Relaxed structures: CdS

Films of CdS with (10-10) faces were cut to different thicknesses. Each has the bulk's composition, and bare surfaces. The in-plane lattice was held at the bulk's, and all atoms relaxed.

The (10-10) surface of CdS (P63mc), 7.3 Å film, relaxed in PBE (VASP):
8
Lattice="4.2 0 0 0 6.8362 0 0 0 17.8498" pbc="T T F"
S 2.1 4.294 6.258
Cd 2.1 6.58 7.128
Cd 0 3.546 7.454
S 0 0.95 7.845
S 0 4.368 10.005
Cd 0 0.128 10.396
Cd 2.1 3.162 10.722
S 2.1 0.876 11.592

The (10-10) surface of CdS (P63mc), 14.5 Å film, relaxed in PBE (VASP):
16
Lattice="4.2 0 0 0 6.8362 0 0 0 25.1245" pbc="T T F"
S 2.1 4.193 6.292
Cd 2.1 6.507 7.056
Cd 0 3.513 7.544
S 0 0.892 7.753
S 0 4.319 10.054
Cd 0 0.055 10.221
Cd 2.1 3.503 11.279
S 2.1 0.92 11.401
S 2.1 4.338 13.723
Cd 2.1 0.085 13.845
Cd 0 3.473 14.904
S 0 0.901 15.071
S 0 4.311 17.372
Cd 0 0.095 17.581
Cd 2.1 3.089 18.069
S 2.1 0.775 18.832

The (10-10) surface of CdS (P63mc), 18.2 Å film, relaxed in PBE (VASP):
20
Lattice="4.2 0 0 0 6.8362 0 0 0 28.7619" pbc="T T F"
S 2.1 4.173 6.294
Cd 2.1 6.49 7.046
Cd 0 3.5 7.549
S 0 0.877 7.739
S 0 4.304 10.059
Cd 0 0.04 10.205
Cd 2.1 3.497 11.293
S 2.1 0.91 11.381
S 2.1 4.32 13.738
Cd 2.1 0.059 13.811
S 0 0.902 15.024
Cd 0 3.477 14.951
S 0 4.329 17.381
Cd 0 0.079 17.469
Cd 2.1 3.458 18.557
S 2.1 0.886 18.703
S 2.1 4.295 21.023
Cd 2.1 0.082 21.213
Cd 0 3.072 21.716
S 0 0.755 22.468
